Relaxed structures: FeAl

In FeAl, a fraction x of the Al atoms was replaced by Ge. Every composition used one cell of 8 atoms with 4 of these sites, and the atoms and the lattice relaxed.

FeAl (Pm-3m), spin-polarized, relaxed in OFR2 (VASP):
{"group": "Pm-3m", "cell": {"a": 2.843}, "sites": [["Al", "1b", 0.5, 0.5, 0.5], ["Fe", "1a", 0, 0, 0]]}

Fe4Al3Ge (Im-3m), spin-polarized, relaxed in r2SCAN (VASP):
{"group": "Im-3m", "cell": {"a": 5.687}, "sites": [["Al", "6b", 0, 0, 0.5], ["Fe", "8c", 0.25, 0.25, 0.25], ["Ge", "2a", 0, 0, 0]]}

Fe4Al3Ge (Im-3m), spin-polarized, relaxed in HSE06 (our DFT code) (doubtful):
{"group": "Im-3m", "cell": {"a": 5.686}, "sites": [["Al", "6b", 0, 0, 0.5], ["Fe", "8c", 0.25, 0.25, 0.25], ["Ge", "2a", 0, 0, 0]]}

Fe2AlGe (P4/mmm), spin-polarized, relaxed in optB86b-vdW (VASP):
{"group": "P4/mmm", "cell": {"a": 4.025, "c": 2.873}, "sites": [["Al", "1b", 0, 0, 0.5], ["Fe", "2f", 0, 0.5, 0], ["Ge", "1d", 0.5, 0.5, 0.5]]}

Fe2AlGe (P4/mmm), spin-polarized, relaxed in OFR2 (VASP):
{"group": "P4/mmm", "cell": {"a": 3.987, "c": 2.849}, "sites": [["Al", "1b", 0, 0, 0.5], ["Fe", "2f", 0, 0.5, 0], ["Ge", "1d", 0.5, 0.5, 0.5]]}

Fe4AlGe3 (Im-3m), relaxed in r2SCAN (VASP):
{"group": "Im-3m", "cell": {"a": 5.674}, "sites": [["Al", "2a", 0, 0, 0], ["Fe", "8c", 0.25, 0.25, 0.25], ["Ge", "6b", 0, 0, 0.5]]}

Fe4AlGe3 (Im-3m), relaxed in HSE06 (our DFT code):
{"group": "Im-3m", "cell": {"a": 5.634}, "sites": [["Al", "2a", 0, 0, 0], ["Fe", "8c", 0.25, 0.25, 0.25], ["Ge", "6b", 0, 0, 0.5]]}

FeGe (Pm-3m), relaxed in PBEsol (our DFT code):
{"group": "Pm-3m", "cell": {"a": 2.854}, "sites": [["Fe", "1a", 0, 0, 0], ["Ge", "1b", 0.5, 0.5, 0.5]]}

FeGe (Pm-3m), relaxed in optB86b-vdW (VASP):
{"group": "Pm-3m", "cell": {"a": 2.891}, "sites": [["Fe", "1a", 0, 0, 0], ["Ge", "1b", 0.5, 0.5, 0.5]]}

FeGe (Pm-3m), relaxed in OFR2 (VASP):
{"group": "Pm-3m", "cell": {"a": 2.853}, "sites": [["Fe", "1a", 0, 0, 0], ["Ge", "1b", 0.5, 0.5, 0.5]]}

FeGe (Pm-3m), relaxed in HSE06 (our DFT code):
{"group": "Pm-3m", "cell": {"a": 2.839}, "sites": [["Fe", "1a", 0, 0, 0], ["Ge", "1b", 0.5, 0.5, 0.5]]}
